Relaxed structures: Sr2CdZnO2S2

In Sr2CdZnO2S2, every S atom was replaced by Se or Te. Each began in the structure of Sr2CdZnO2S2, and the atoms and the lattice relaxed within its symmetry.

Sr2CdZnO2S2 (P3m1), relaxed in HSE06 (our DFT code):
{"group": "P3m1", "cell": {"a": 3.966, "c": 12.023}, "sites": [["Cd", "1a", 0, 0, 0.7213], ["O", "1a", 0, 0, 0.0634], ["O", "1a", 0, 0, 0.5447], ["S", "1b", "1/3", "2/3", 0.2913], ["S", "1c", "2/3", "1/3", 0.8143], ["Sr", "1b", "1/3", "2/3", 0.9998], ["Sr", "1c", "2/3", "1/3", 0.4792], ["Zn", "1a", 0, 0, 0.2201]]}

Sr2CdZnO2S2 (P3m1), relaxed in PBEsol (our DFT code):
{"group": "P3m1", "cell": {"a": 3.938, "c": 11.827}, "sites": [["Cd", "1a", 0, 0, 0.722], ["O", "1a", 0, 0, 0.0627], ["O", "1a", 0, 0, 0.543], ["S", "1b", "1/3", "2/3", 0.2911], ["S", "1c", "2/3", "1/3", 0.8154], ["Sr", "1b", "1/3", "2/3", 0], ["Sr", "1c", "2/3", "1/3", 0.4784], ["Zn", "1a", 0, 0, 0.2215]]}

Sr2CdZnO2S2 (P3m1), relaxed in r2SCAN (our DFT code):
{"group": "P3m1", "cell": {"a": 3.968, "c": 11.955}, "sites": [["Cd", "1a", 0, 0, 0.7215], ["O", "1a", 0, 0, 0.0638], ["O", "1a", 0, 0, 0.5438], ["S", "1b", "1/3", "2/3", 0.2906], ["S", "1c", "2/3", "1/3", 0.8152], ["Sr", "1b", "1/3", "2/3", 0.0002], ["Sr", "1c", "2/3", "1/3", 0.4782], ["Zn", "1a", 0, 0, 0.2209]]}

Sr2CdZnO2S2 (P3m1), relaxed in LAK (VASP):
{"group": "P3m1", "cell": {"a": 4.004, "c": 12.163}, "sites": [["Cd", "1a", 0, 0, 0.7211], ["O", "1a", 0, 0, 0.0645], ["O", "1a", 0, 0, 0.5434], ["S", "1b", "1/3", "2/3", 0.2915], ["S", "1c", "2/3", "1/3", 0.8167], ["Sr", "1b", "1/3", "2/3", 0.9993], ["Sr", "1c", "2/3", "1/3", 0.4765], ["Zn", "1a", 0, 0, 0.2211]]}

Sr2CdZnO2S2 (P3m1), relaxed in SCAN+rVV10 (VASP):
{"group": "P3m1", "cell": {"a": 3.956, "c": 11.894}, "sites": [["Cd", "1a", 0, 0, 0.7213], ["O", "1a", 0, 0, 0.0642], ["O", "1a", 0, 0, 0.5426], ["S", "1b", "1/3", "2/3", 0.2909], ["S", "1c", "2/3", "1/3", 0.8155], ["Sr", "1b", "1/3", "2/3", 0], ["Sr", "1c", "2/3", "1/3", 0.4774], ["Zn", "1a", 0, 0, 0.2223]]}

Sr2CdZnO2S2 (P3m1), relaxed in HSEsol (our DFT code):
{"group": "P3m1", "cell": {"a": 3.929, "c": 11.838}, "sites": [["Cd", "1a", 0, 0, 0.7217], ["O", "1a", 0, 0, 0.063], ["O", "1a", 0, 0, 0.5441], ["S", "1b", "1/3", "2/3", 0.2914], ["S", "1c", "2/3", "1/3", 0.8146], ["Sr", "1b", "1/3", "2/3", 0.9997], ["Sr", "1c", "2/3", "1/3", 0.4789], ["Zn", "1a", 0, 0, 0.2208]]}

Sr2CdZnO2S2 (P3m1), relaxed in BLYP (SIESTA):
{"group": "P3m1", "cell": {"a": 4.037, "c": 12.308}, "sites": [["Cd", "1a", 0, 0, 0.7204], ["O", "1a", 0, 0, 0.0632], ["O", "1a", 0, 0, 0.5436], ["S", "1b", "1/3", "2/3", 0.2911], ["S", "1c", "2/3", "1/3", 0.8155], ["Sr", "1b", "1/3", "2/3", 0.0011], ["Sr", "1c", "2/3", "1/3", 0.4797], ["Zn", "1a", 0, 0, 0.2195]]}

Sr2CdZnO2Se2 (P3m1), relaxed in PBEsol (our DFT code):
{"group": "P3m1", "cell": {"a": 4.038, "c": 12.077}, "sites": [["Cd", "1a", 0, 0, 0.7167], ["O", "1a", 0, 0, 0.0605], ["O", "1a", 0, 0, 0.5412], ["Se", "1b", "1/3", "2/3", 0.2923], ["Se", "1c", "2/3", "1/3", 0.8154], ["Sr", "1b", "1/3", "2/3", 0.0062], ["Sr", "1c", "2/3", "1/3", 0.4855], ["Zn", "1a", 0, 0, 0.2164]]}

Sr2CdZnO2Se2 (P3m1), relaxed in r2SCAN (our DFT code):
{"group": "P3m1", "cell": {"a": 4.07, "c": 12.201}, "sites": [["Cd", "1a", 0, 0, 0.7165], ["O", "1a", 0, 0, 0.0618], ["O", "1a", 0, 0, 0.5422], ["Se", "1b", "1/3", "2/3", 0.2915], ["Se", "1c", "2/3", "1/3", 0.815], ["Sr", "1b", "1/3", "2/3", 0.006], ["Sr", "1c", "2/3", "1/3", 0.485], ["Zn", "1a", 0, 0, 0.216]]}

Sr2CdZnO2Se2 (P3m1), relaxed in LAK (VASP):
{"group": "P3m1", "cell": {"a": 4.11, "c": 12.439}, "sites": [["Cd", "1a", 0, 0, 0.7167], ["O", "1a", 0, 0, 0.0623], ["O", "1a", 0, 0, 0.5423], ["Se", "1b", "1/3", "2/3", 0.2917], ["Se", "1c", "2/3", "1/3", 0.8167], ["Sr", "1b", "1/3", "2/3", 0.0052], ["Sr", "1c", "2/3", "1/3", 0.4834], ["Zn", "1a", 0, 0, 0.2158]]}

Sr2CdZnO2Se2 (P3m1), relaxed in SCAN+rVV10 (VASP):
{"group": "P3m1", "cell": {"a": 4.056, "c": 12.156}, "sites": [["Cd", "1a", 0, 0, 0.716], ["O", "1a", 0, 0, 0.0624], ["O", "1a", 0, 0, 0.5408], ["Se", "1b", "1/3", "2/3", 0.2921], ["Se", "1c", "2/3", "1/3", 0.8151], ["Sr", "1b", "1/3", "2/3", 0.006], ["Sr", "1c", "2/3", "1/3", 0.4842], ["Zn", "1a", 0, 0, 0.2175]]}

Sr2CdZnO2Se2 (P3m1), relaxed in BLYP (SIESTA):
{"group": "P3m1", "cell": {"a": 4.134, "c": 12.567}, "sites": [["Cd", "1a", 0, 0, 0.7153], ["O", "1a", 0, 0, 0.0615], ["O", "1a", 0, 0, 0.542], ["Se", "1b", "1/3", "2/3", 0.2921], ["Se", "1c", "2/3", "1/3", 0.8157], ["Sr", "1b", "1/3", "2/3", 0.0069], ["Sr", "1c", "2/3", "1/3", 0.4858], ["Zn", "1a", 0, 0, 0.2148]]}

Sr2CdZnO2Te2 (P3m1), relaxed in PBEsol (our DFT code):
{"group": "P3m1", "cell": {"a": 4.192, "c": 12.597}, "sites": [["Cd", "1a", 0, 0, 0.708], ["O", "1a", 0, 0, 0.058], ["O", "1a", 0, 0, 0.5396], ["Sr", "1b", "1/3", "2/3", 0.0154], ["Sr", "1c", "2/3", "1/3", 0.4975], ["Te", "1b", "1/3", "2/3", 0.2938], ["Te", "1c", "2/3", "1/3", 0.8138], ["Zn", "1a", 0, 0, 0.2079]]}

Sr2CdZnO2Te2 (P3m1), relaxed in r2SCAN (our DFT code):
{"group": "P3m1", "cell": {"a": 4.233, "c": 12.731}, "sites": [["Cd", "1a", 0, 0, 0.7081], ["O", "1a", 0, 0, 0.0595], ["O", "1a", 0, 0, 0.5409], ["Sr", "1b", "1/3", "2/3", 0.015], ["Sr", "1c", "2/3", "1/3", 0.4969], ["Te", "1b", "1/3", "2/3", 0.2928], ["Te", "1c", "2/3", "1/3", 0.8131], ["Zn", "1a", 0, 0, 0.2078]]}

Sr2CdZnO2Te2 (P3m1), relaxed in LAK (VASP):
{"group": "P3m1", "cell": {"a": 4.283, "c": 12.99}, "sites": [["Cd", "1a", 0, 0, 0.708], ["O", "1a", 0, 0, 0.06], ["O", "1a", 0, 0, 0.5408], ["Sr", "1b", "1/3", "2/3", 0.015], ["Sr", "1c", "2/3", "1/3", 0.4956], ["Te", "1b", "1/3", "2/3", 0.2927], ["Te", "1c", "2/3", "1/3", 0.8144], ["Zn", "1a", 0, 0, 0.2076]]}

Sr2CdZnO2Te2 (P3m1), relaxed in SCAN+rVV10 (VASP):
{"group": "P3m1", "cell": {"a": 4.215, "c": 12.656}, "sites": [["Cd", "1a", 0, 0, 0.7094], ["O", "1a", 0, 0, 0.058], ["O", "1a", 0, 0, 0.5407], ["Sr", "1b", "1/3", "2/3", 0.0147], ["Sr", "1c", "2/3", "1/3", 0.4976], ["Te", "1b", "1/3", "2/3", 0.2926], ["Te", "1c", "2/3", "1/3", 0.8138], ["Zn", "1a", 0, 0, 0.2073]]}

Sr2CdZnO2Te2 (P3m1), relaxed in HSEsol (our DFT code):
{"group": "P3m1", "cell": {"a": 4.184, "c": 12.617}, "sites": [["Cd", "1a", 0, 0, 0.7081], ["O", "1a", 0, 0, 0.0589], ["O", "1a", 0, 0, 0.5412], ["Sr", "1b", "1/3", "2/3", 0.0146], ["Sr", "1c", "2/3", "1/3", 0.4972], ["Te", "1b", "1/3", "2/3", 0.2936], ["Te", "1c", "2/3", "1/3", 0.8129], ["Zn", "1a", 0, 0, 0.2076]]}

Sr2CdZnO2Se2 (P3m1), held on the lattice of Sr2CdZnO2S2, relaxed in HSE06 (our DFT code):
{"group": "P3m1", "cell": {"a": 3.966, "c": 12.022}, "sites": [["Cd", "1a", 0, 0, 0.716], ["O", "1a", 0, 0, 0.0611], ["O", "1a", 0, 0, 0.5416], ["Se", "1b", "1/3", "2/3", 0.2946], ["Se", "1c", "2/3", "1/3", 0.8175], ["Sr", "1b", "1/3", "2/3", 0.0036], ["Sr", "1c", "2/3", "1/3", 0.4829], ["Zn", "1a", 0, 0, 0.2167]]}

Sr2CdZnO2Se2 (P3m1), held on the lattice of Sr2CdZnO2S2, relaxed in PBEsol (our DFT code):
{"group": "P3m1", "cell": {"a": 3.938, "c": 11.827}, "sites": [["Cd", "1a", 0, 0, 0.7163], ["O", "1a", 0, 0, 0.0601], ["O", "1a", 0, 0, 0.5395], ["Se", "1b", "1/3", "2/3", 0.2948], ["Se", "1c", "2/3", "1/3", 0.8189], ["Sr", "1b", "1/3", "2/3", 0.0041], ["Sr", "1c", "2/3", "1/3", 0.4826], ["Zn", "1a", 0, 0, 0.2178]]}

Sr2CdZnO2Se2 (P3m1), held on the lattice of Sr2CdZnO2S2, relaxed in r2SCAN (our DFT code):
{"group": "P3m1", "cell": {"a": 3.969, "c": 11.955}, "sites": [["Cd", "1a", 0, 0, 0.7162], ["O", "1a", 0, 0, 0.0615], ["O", "1a", 0, 0, 0.5406], ["Se", "1b", "1/3", "2/3", 0.2939], ["Se", "1c", "2/3", "1/3", 0.8182], ["Sr", "1b", "1/3", "2/3", 0.0041], ["Sr", "1c", "2/3", "1/3", 0.4822], ["Zn", "1a", 0, 0, 0.2175]]}

Sr2CdZnO2Se2 (P3m1), held on the lattice of Sr2CdZnO2S2, relaxed in LAK (VASP):
{"group": "P3m1", "cell": {"a": 4.004, "c": 12.16}, "sites": [["Cd", "1a", 0, 0, 0.7163], ["O", "1a", 0, 0, 0.0619], ["O", "1a", 0, 0, 0.5407], ["Se", "1b", "1/3", "2/3", 0.2941], ["Se", "1c", "2/3", "1/3", 0.8196], ["Sr", "1b", "1/3", "2/3", 0.0033], ["Sr", "1c", "2/3", "1/3", 0.4807], ["Zn", "1a", 0, 0, 0.2173]]}

Sr2CdZnO2Se2 (P3m1), held on the lattice of Sr2CdZnO2S2, relaxed in SCAN+rVV10 (VASP):
{"group": "P3m1", "cell": {"a": 3.955, "c": 11.921}, "sites": [["Cd", "1a", 0, 0, 0.7156], ["O", "1a", 0, 0, 0.0621], ["O", "1a", 0, 0, 0.5393], ["Se", "1b", "1/3", "2/3", 0.2943], ["Se", "1c", "2/3", "1/3", 0.8183], ["Sr", "1b", "1/3", "2/3", 0.0041], ["Sr", "1c", "2/3", "1/3", 0.4815], ["Zn", "1a", 0, 0, 0.2189]]}
